Relaxed structures: IrAlO4

A uniaxial stress strained IrAlO4 along [110]. Positive strain is tensile. Indices refer to the conventional cell of the ordered crystal (I41md). On the tetragonal axes of the simpler crystal in which Al and Ir aren't told apart, [110] is of the type <100>. The atoms and the rest of the lattice relaxed, so that the only stress is the imposed one.

IrAlO4 (I41md), relaxed in r2SCAN (VASP):
{"group": "I4_1md", "cell": {"a": 6.271, "c": 5.979}, "sites": [["Al", "4a", 0, 0, 0.7497], ["Ir", "4a", 0, 0, 0.2353], ["O", "8b", 0, 0.1941, 0.4963], ["O", "8b", 0, 0.1995, 0.9799]]}

IrAlO4 (I41md), relaxed in PBEsol (VASP):
{"group": "I4_1md", "cell": {"a": 6.264, "c": 5.98}, "sites": [["Al", "4a", 0, 0, 0.7497], ["Ir", "4a", 0, 0, 0.2354], ["O", "8b", 0, 0.1939, 0.495], ["O", "8b", 0, 0.1991, 0.9812]]}

IrAlO4 (I41md), -2% uniaxial strain along [110], relaxed in r2SCAN (VASP):
{"group": "Fdd2", "cell": {"a": 8.69, "b": 8.98, "c": 5.994}, "sites": [["Al", "8a", 0, 0, 0.7499], ["Ir", "8a", 0, 0, 0.2353], ["O", "16b", 0.0994, 0.0944, 0.4962], ["O", "16b", 0.1023, 0.0973, 0.9799]]}

IrAlO4 (I41md), -2% uniaxial strain along [110], relaxed in PBEsol (VASP):
{"group": "Fdd2", "cell": {"a": 8.682, "b": 8.972, "c": 5.994}, "sites": [["Al", "8a", 0, 0, 0.7499], ["Ir", "8a", 0, 0, 0.2353], ["O", "16b", 0.0992, 0.0944, 0.4948], ["O", "16b", 0.1022, 0.0971, 0.9812]]}

IrAlO4 (I41md), -1% uniaxial strain along [110], relaxed in r2SCAN (VASP):
{"group": "Fdd2", "cell": {"a": 8.779, "b": 8.924, "c": 5.987}, "sites": [["Al", "8a", 0, 0, 0.7498], ["Ir", "8a", 0, 0, 0.2353], ["O", "16b", 0.0981, 0.0958, 0.4962], ["O", "16b", 0.101, 0.0986, 0.9799]]}

IrAlO4 (I41md), -1% uniaxial strain along [110], relaxed in PBEsol (VASP):
{"group": "Fdd2", "cell": {"a": 8.77, "b": 8.916, "c": 5.987}, "sites": [["Al", "8a", 0, 0, 0.7498], ["Ir", "8a", 0, 0, 0.2353], ["O", "16b", 0.0981, 0.0956, 0.4949], ["O", "16b", 0.1009, 0.0983, 0.9812]]}

IrAlO4 (I41md), +1% uniaxial strain along [110], relaxed in r2SCAN (VASP):
{"group": "Fdd2", "cell": {"a": 8.811, "b": 8.957, "c": 5.972}, "sites": [["Al", "8a", 0, 0, 0.5004], ["Ir", "8a", 0, 0, 0.0146], ["O", "16b", 0.0983, 0.404, 0.2536], ["O", "16b", 0.101, 0.4014, 0.7702]]}

IrAlO4 (I41md), +1% uniaxial strain along [110], relaxed in PBEsol (VASP):
{"group": "Fdd2", "cell": {"a": 8.802, "b": 8.948, "c": 5.972}, "sites": [["Al", "8a", 0, 0, 0.5004], ["Ir", "8a", 0, 0, 0.0146], ["O", "16b", 0.0982, 0.4041, 0.255], ["O", "16b", 0.1008, 0.4016, 0.7689]]}

IrAlO4 (I41md), +2% uniaxial strain along [110], relaxed in r2SCAN (VASP):
{"group": "Fdd2", "cell": {"a": 8.755, "b": 9.045, "c": 5.965}, "sites": [["Al", "8a", 0, 0, 0.5006], ["Ir", "8a", 0, 0, 0.0146], ["O", "16b", 0.0996, 0.405, 0.2536], ["O", "16b", 0.1021, 0.4025, 0.7702]]}

IrAlO4 (I41md), +2% uniaxial strain along [110], relaxed in PBEsol (VASP):
{"group": "Fdd2", "cell": {"a": 8.744, "b": 9.036, "c": 5.965}, "sites": [["Al", "8a", 0, 0, 0.5006], ["Ir", "8a", 0, 0, 0.0146], ["O", "16b", 0.0994, 0.405, 0.2549], ["O", "16b", 0.1019, 0.4027, 0.7689]]}

IrAlO4 (I41md), +2% uniaxial strain along [110], other dimensions held, relaxed in r2SCAN (VASP):
{"group": "Fdd2", "cell": {"a": 8.868, "b": 9.045, "c": 5.98}, "sites": [["Al", "8a", 0, 0, 0.5005], ["Ir", "8a", 0, 0, 0.0146], ["O", "16b", 0.0987, 0.4038, 0.2539], ["O", "16b", 0.1008, 0.4017, 0.7699]]}

IrAlO4 (I41md), +2% uniaxial strain along [110], other dimensions held, relaxed in PBEsol (VASP):
{"group": "Fdd2", "cell": {"a": 8.859, "b": 9.036, "c": 5.98}, "sites": [["Al", "8a", 0, 0, 0.5005], ["Ir", "8a", 0, 0, 0.0146], ["O", "16b", 0.0985, 0.4038, 0.2553], ["O", "16b", 0.1006, 0.402, 0.7685]]}
